Relaxed structures: Pb7Sn2

In Pb7Sn2, a fraction x of the Sn atoms was replaced by Ga. Every composition used one cell of 9 atoms with 2 of these sites, and the atoms and the lattice relaxed.

Pb7Sn2 (P-31m), relaxed in PBEsol (GPAW):
{"group": "P-31m", "cell": {"a": 5.982, "c": 8.444}, "sites": [["Pb", "1a", 0, 0, 0], ["Pb", "6k", 0, 0.3357, 0.3276], ["Sn", "2c", "1/3", "2/3", 0]]}

Pb7Sn2 (P-31m), relaxed in optB86b-vdW (VASP):
{"group": "P-31m", "cell": {"a": 6.044, "c": 8.534}, "sites": [["Pb", "1a", 0, 0, 0], ["Pb", "6k", 0, 0.3356, 0.3282], ["Sn", "2c", "1/3", "2/3", 0]]}

Pb7Sn2 (P-31m), relaxed in OFR2 (VASP):
{"group": "P-31m", "cell": {"a": 6.0, "c": 8.477}, "sites": [["Pb", "1a", 0, 0, 0], ["Pb", "6k", 0, 0.336, 0.3267], ["Sn", "2c", "1/3", "2/3", 0]]}

Pb7Sn2 (P-31m), relaxed in LAK (VASP):
{"group": "P-31m", "cell": {"a": 6.319, "c": 8.838}, "sites": [["Pb", "1a", 0, 0, 0], ["Pb", "6k", 0, 0.3385, 0.3219], ["Sn", "2c", "1/3", "2/3", 0]]}

Pb7GaSn (P312), relaxed in PBEsol (GPAW):
{"group": "P312", "cell": {"a": 5.953, "c": 8.319}, "sites": [["Ga", "1c", "1/3", "2/3", 0], ["Pb", "1a", 0, 0, 0], ["Pb", "6l", 0.0023, 0.3379, 0.3252], ["Sn", "1e", "2/3", "1/3", 0]]}

Pb7GaSn (P312), relaxed in optB86b-vdW (VASP):
{"group": "P312", "cell": {"a": 6.02, "c": 8.391}, "sites": [["Ga", "1c", "1/3", "2/3", 0], ["Pb", "1a", 0, 0, 0], ["Pb", "6l", 0.002, 0.3376, 0.3259], ["Sn", "1e", "2/3", "1/3", 0]]}

Pb7GaSn (P312), relaxed in OFR2 (VASP):
{"group": "P312", "cell": {"a": 5.974, "c": 8.325}, "sites": [["Ga", "1c", "1/3", "2/3", 0], ["Pb", "1a", 0, 0, 0], ["Pb", "6l", 0.0024, 0.3383, 0.3243], ["Sn", "1e", "2/3", "1/3", 0]]}

Pb7GaSn (P312), relaxed in LAK (VASP):
{"group": "P312", "cell": {"a": 6.279, "c": 8.719}, "sites": [["Ga", "1c", "1/3", "2/3", 0], ["Pb", "1a", 0, 0, 0], ["Pb", "6l", 0.001, 0.3393, 0.3201], ["Sn", "1e", "2/3", "1/3", 0]]}

Pb7Ga2 (P-31m), relaxed in PBEsol (GPAW):
{"group": "P-31m", "cell": {"a": 5.892, "c": 8.297}, "sites": [["Ga", "2c", "1/3", "2/3", 0], ["Pb", "1a", 0, 0, 0], ["Pb", "6k", 0, 0.3378, 0.3232]]}

Pb7Ga2 (P-31m), relaxed in optB86b-vdW (VASP):
{"group": "P-31m", "cell": {"a": 5.956, "c": 8.393}, "sites": [["Ga", "2c", "1/3", "2/3", 0], ["Pb", "1a", 0, 0, 0], ["Pb", "6k", 0, 0.3371, 0.3248]]}

Pb7Ga2 (P-31m), relaxed in OFR2 (VASP):
{"group": "P-31m", "cell": {"a": 5.904, "c": 8.306}, "sites": [["Ga", "2c", "1/3", "2/3", 0], ["Pb", "1a", 0, 0, 0], ["Pb", "6k", 0, 0.3385, 0.3221]]}

Pb7Ga2 (P-31m), relaxed in LAK (VASP):
{"group": "P-31m", "cell": {"a": 6.223, "c": 8.701}, "sites": [["Ga", "2c", "1/3", "2/3", 0], ["Pb", "1a", 0, 0, 0], ["Pb", "6k", 0, 0.338, 0.3215]]}
